Relaxed structures: Sb2AsTe

Shear strain was applied to Sb2AsTe between [010] and [100]. The strain is the decrease of the right angle between them, in hundredths of a radian. Indices refer to the conventional cell of the ordered crystal (C2/m). On the cubic axes of the simpler crystal in which As and Te aren't told apart, [010] is of the type <110> and [100] is of the type <211>. Only the atoms relaxed in the strained cells.

Sb2AsTe (C2/m), unstable to distortion according to a learned potential, relaxed in r2SCAN:
{"group": "C2/m", "cell": {"a": 14.75, "b": 8.494, "c": 8.661, "beta": 124.71}, "sites": [["As", "2a", 0, 0, 0], ["As", "2d", 0, 0.5, 0.5], ["As", "4e", 0.25, 0.25, 0], ["Sb", "4i", 0.2498, 0.5, 0.7663], ["Sb", "4i", 0.2498, 0, 0.7683], ["Sb", "8j", 0.0088, 0.25, 0.7585], ["Te", "2b", 0, 0.5, 0], ["Te", "2c", 0, 0, 0.5], ["Te", "4f", 0.25, 0.25, 0.5]]}

Sb2AsTe (C2/m), unstable to distortion according to a learned potential, relaxed in HISS:
{"group": "C2/m", "cell": {"a": 14.498, "b": 8.394, "c": 8.604, "beta": 124.03}, "sites": [["As", "2a", 0, 0, 0], ["As", "2d", 0, 0.5, 0.5], ["As", "4e", 0.25, 0.25, 0], ["Sb", "4i", 0.2495, 0, 0.7679], ["Sb", "4i", 0.2495, 0.5, 0.766], ["Sb", "8j", 0.0089, 0.25, 0.7584], ["Te", "2b", 0, 0.5, 0], ["Te", "2c", 0, 0, 0.5], ["Te", "4f", 0.25, 0.25, 0.5]]}

Sb2AsTe (C2/m), unstable to distortion according to a learned potential, relaxed in HSE06:
{"group": "C2/m", "cell": {"a": 14.515, "b": 8.412, "c": 8.636, "beta": 123.89}, "sites": [["As", "2a", 0, 0, 0], ["As", "2d", 0, 0.5, 0.5], ["As", "4e", 0.25, 0.25, 0], ["Sb", "4i", 0.2495, 0, 0.7679], ["Sb", "4i", 0.2495, 0.5, 0.766], ["Sb", "8j", 0.0089, 0.25, 0.7584], ["Te", "2b", 0, 0.5, 0], ["Te", "2c", 0, 0, 0.5], ["Te", "4f", 0.25, 0.25, 0.5]]}

Sb2AsTe (C2/m), +1.5% shear strain between [010] and [100], relaxed in r2SCAN:
{"group": "P-1", "cell": {"a": 8.447, "b": 8.497, "c": 8.633, "alpha": 60.81, "beta": 60.9, "gamma": 60.67}, "sites": [["As", "1a", 0, 0, 0], ["As", "1d", 0.5, 0, 0], ["As", "1e", 0.5, 0.5, 0], ["As", "1h", 0.5, 0.5, 0.5], ["Sb", "2i", 0.259, 0.2413, 0.7585], ["Sb", "2i", 0.2593, 0.7412, 0.7586], ["Sb", "2i", 0.2667, 0.7497, 0.2337], ["Sb", "2i", 0.2688, 0.2496, 0.2317], ["Te", "1b", 0, 0, 0.5], ["Te", "1c", 0, 0.5, 0], ["Te", "1f", 0.5, 0, 0.5], ["Te", "1g", 0, 0.5, 0.5]]}

Sb2AsTe (C2/m), +1.5% shear strain between [010] and [100], relaxed in PBEsol:
{"group": "P-1", "cell": {"a": 8.281, "b": 8.391, "c": 8.412, "alpha": 62.2, "beta": 62.34, "gamma": 61.98}, "sites": [["As", "1a", 0, 0, 0], ["As", "1c", 0, 0.5, 0], ["As", "1d", 0.5, 0, 0], ["As", "1h", 0.5, 0.5, 0.5], ["Sb", "2i", 0.2408, 0.7411, 0.7585], ["Sb", "2i", 0.2496, 0.2491, 0.2312], ["Sb", "2i", 0.2503, 0.2505, 0.7668], ["Sb", "2i", 0.2589, 0.7589, 0.2415], ["Te", "1b", 0, 0, 0.5], ["Te", "1e", 0.5, 0.5, 0], ["Te", "1f", 0.5, 0, 0.5], ["Te", "1g", 0, 0.5, 0.5]]}

Sb2AsTe (C2/m), +1.5% shear strain between [010] and [100], relaxed in HISS:
{"group": "P-1", "cell": {"a": 8.327, "b": 8.387, "c": 8.601, "alpha": 61.11, "beta": 61.14, "gamma": 60.62}, "sites": [["As", "1a", 0, 0, 0], ["As", "1d", 0.5, 0, 0], ["As", "1e", 0.5, 0.5, 0], ["As", "1h", 0.5, 0.5, 0.5], ["Sb", "2i", 0.2593, 0.2413, 0.7583], ["Sb", "2i", 0.2595, 0.7411, 0.7585], ["Sb", "2i", 0.2668, 0.7496, 0.234], ["Sb", "2i", 0.2688, 0.2494, 0.2321], ["Te", "1b", 0, 0, 0.5], ["Te", "1c", 0, 0.5, 0], ["Te", "1f", 0.5, 0, 0.5], ["Te", "1g", 0, 0.5, 0.5]]}

Sb2AsTe (C2/m), +1.5% shear strain between [010] and [100], relaxed in HSE06:
{"group": "P-1", "cell": {"a": 8.336, "b": 8.405, "c": 8.642, "alpha": 61.19, "beta": 61.17, "gamma": 60.59}, "sites": [["As", "1a", 0, 0, 0], ["As", "1d", 0.5, 0, 0], ["As", "1e", 0.5, 0.5, 0], ["As", "1h", 0.5, 0.5, 0.5], ["Sb", "2i", 0.2593, 0.2412, 0.7584], ["Sb", "2i", 0.2595, 0.7411, 0.7585], ["Sb", "2i", 0.2669, 0.7495, 0.234], ["Sb", "2i", 0.2689, 0.2493, 0.2321], ["Te", "1b", 0, 0, 0.5], ["Te", "1c", 0, 0.5, 0], ["Te", "1f", 0.5, 0, 0.5], ["Te", "1g", 0, 0.5, 0.5]]}

Sb2AsTe (C2/m), +3% shear strain between [010] and [100], relaxed in r2SCAN:
{"group": "P-1", "cell": {"a": 8.392, "b": 8.497, "c": 8.615, "alpha": 61.03, "beta": 61.19, "gamma": 61.32}, "sites": [["As", "1a", 0, 0, 0], ["As", "1d", 0.5, 0, 0], ["As", "1e", 0.5, 0.5, 0], ["As", "1h", 0.5, 0.5, 0.5], ["Sb", "2i", 0.2589, 0.2414, 0.7586], ["Sb", "2i", 0.2593, 0.7412, 0.7587], ["Sb", "2i", 0.2667, 0.7498, 0.2336], ["Sb", "2i", 0.2689, 0.2494, 0.2316], ["Te", "1b", 0, 0, 0.5], ["Te", "1c", 0, 0.5, 0], ["Te", "1f", 0.5, 0, 0.5], ["Te", "1g", 0, 0.5, 0.5]]}

Sb2AsTe (C2/m), +3% shear strain between [010] and [100], relaxed in PBEsol:
{"group": "P-1", "cell": {"a": 8.226, "b": 8.412, "c": 8.447, "alpha": 62.12, "beta": 61.98, "gamma": 62.41}, "sites": [["As", "1a", 0, 0, 0], ["As", "1b", 0, 0, 0.5], ["As", "1d", 0.5, 0, 0], ["As", "1h", 0.5, 0.5, 0.5], ["Sb", "2i", 0.2406, 0.7586, 0.7412], ["Sb", "2i", 0.2497, 0.2312, 0.2489], ["Sb", "2i", 0.2502, 0.7668, 0.2505], ["Sb", "2i", 0.259, 0.2415, 0.7587], ["Te", "1c", 0, 0.5, 0], ["Te", "1e", 0.5, 0.5, 0], ["Te", "1f", 0.5, 0, 0.5], ["Te", "1g", 0, 0.5, 0.5]]}

Sb2AsTe (C2/m), +3% shear strain between [010] and [100], relaxed in HISS:
{"group": "P-1", "cell": {"a": 8.273, "b": 8.388, "c": 8.583, "alpha": 61.33, "beta": 61.42, "gamma": 61.27}, "sites": [["As", "1a", 0, 0, 0], ["As", "1d", 0.5, 0, 0], ["As", "1e", 0.5, 0.5, 0], ["As", "1h", 0.5, 0.5, 0.5], ["Sb", "2i", 0.2591, 0.2415, 0.7585], ["Sb", "2i", 0.2596, 0.7411, 0.7587], ["Sb", "2i", 0.2667, 0.7497, 0.2339], ["Sb", "2i", 0.2688, 0.2493, 0.2319], ["Te", "1b", 0, 0, 0.5], ["Te", "1c", 0, 0.5, 0], ["Te", "1f", 0.5, 0, 0.5], ["Te", "1g", 0, 0.5, 0.5]]}

Sb2AsTe (C2/m), +3% shear strain between [010] and [100], relaxed in HSE06:
{"group": "P-1", "cell": {"a": 8.282, "b": 8.406, "c": 8.623, "alpha": 61.41, "beta": 61.46, "gamma": 61.24}, "sites": [["As", "1a", 0, 0, 0], ["As", "1d", 0.5, 0, 0], ["As", "1e", 0.5, 0.5, 0], ["As", "1h", 0.5, 0.5, 0.5], ["Sb", "2i", 0.2592, 0.2414, 0.7585], ["Sb", "2i", 0.2596, 0.7412, 0.7587], ["Sb", "2i", 0.2668, 0.7496, 0.2339], ["Sb", "2i", 0.2689, 0.2492, 0.232], ["Te", "1b", 0, 0, 0.5], ["Te", "1c", 0, 0.5, 0], ["Te", "1f", 0.5, 0, 0.5], ["Te", "1g", 0, 0.5, 0.5]]}

Sb2AsTe (C2/m), +4.5% shear strain between [010] and [100], relaxed in r2SCAN (doubtful):
{"group": "P-1", "cell": {"a": 8.337, "b": 8.499, "c": 8.596, "alpha": 61.25, "beta": 61.48, "gamma": 61.97}, "sites": [["As", "1a", 0, 0, 0], ["As", "1d", 0.5, 0, 0], ["As", "1e", 0.5, 0.5, 0], ["As", "1h", 0.5, 0.5, 0.5], ["Sb", "2i", 0.2588, 0.2415, 0.7587], ["Sb", "2i", 0.2594, 0.7412, 0.7588], ["Sb", "2i", 0.2667, 0.7497, 0.2335], ["Sb", "2i", 0.269, 0.2492, 0.2314], ["Te", "1b", 0, 0, 0.5], ["Te", "1c", 0, 0.5, 0], ["Te", "1f", 0.5, 0, 0.5], ["Te", "1g", 0, 0.5, 0.5]]}

Sb2AsTe (C2/m), +4.5% shear strain between [010] and [100], relaxed in PBEsol:
{"group": "P-1", "cell": {"a": 8.171, "b": 8.413, "c": 8.502, "alpha": 62.05, "beta": 61.96, "gamma": 62.48}, "sites": [["As", "1a", 0, 0, 0], ["As", "1b", 0, 0, 0.5], ["As", "1d", 0.5, 0, 0], ["As", "1h", 0.5, 0.5, 0.5], ["Sb", "2i", 0.2404, 0.7587, 0.7413], ["Sb", "2i", 0.2499, 0.2311, 0.2487], ["Sb", "2i", 0.2502, 0.7668, 0.2506], ["Sb", "2i", 0.2591, 0.2414, 0.7585], ["Te", "1c", 0, 0.5, 0], ["Te", "1e", 0.5, 0.5, 0], ["Te", "1f", 0.5, 0, 0.5], ["Te", "1g", 0, 0.5, 0.5]]}

Sb2AsTe (C2/m), +4.5% shear strain between [010] and [100], relaxed in HISS:
{"group": "P-1", "cell": {"a": 8.218, "b": 8.389, "c": 8.565, "alpha": 61.54, "beta": 61.71, "gamma": 61.92}, "sites": [["As", "1a", 0, 0, 0], ["As", "1d", 0.5, 0, 0], ["As", "1e", 0.5, 0.5, 0], ["As", "1h", 0.5, 0.5, 0.5], ["Sb", "2i", 0.259, 0.2416, 0.7585], ["Sb", "2i", 0.2596, 0.7413, 0.7588], ["Sb", "2i", 0.2667, 0.7497, 0.2338], ["Sb", "2i", 0.2689, 0.2492, 0.2318], ["Te", "1b", 0, 0, 0.5], ["Te", "1c", 0, 0.5, 0], ["Te", "1f", 0.5, 0, 0.5], ["Te", "1g", 0, 0.5, 0.5]]}

Sb2AsTe (C2/m), +4.5% shear strain between [010] and [100], relaxed in HSE06:
{"group": "P-1", "cell": {"a": 8.228, "b": 8.407, "c": 8.605, "alpha": 61.62, "beta": 61.75, "gamma": 61.89}, "sites": [["As", "1a", 0, 0, 0], ["As", "1d", 0.5, 0, 0], ["As", "1e", 0.5, 0.5, 0], ["As", "1h", 0.5, 0.5, 0.5], ["Sb", "2i", 0.2591, 0.2416, 0.7586], ["Sb", "2i", 0.2595, 0.7414, 0.7588], ["Sb", "2i", 0.2668, 0.7496, 0.2338], ["Sb", "2i", 0.269, 0.2491, 0.2319], ["Te", "1b", 0, 0, 0.5], ["Te", "1c", 0, 0.5, 0], ["Te", "1f", 0.5, 0, 0.5], ["Te", "1g", 0, 0.5, 0.5]]}
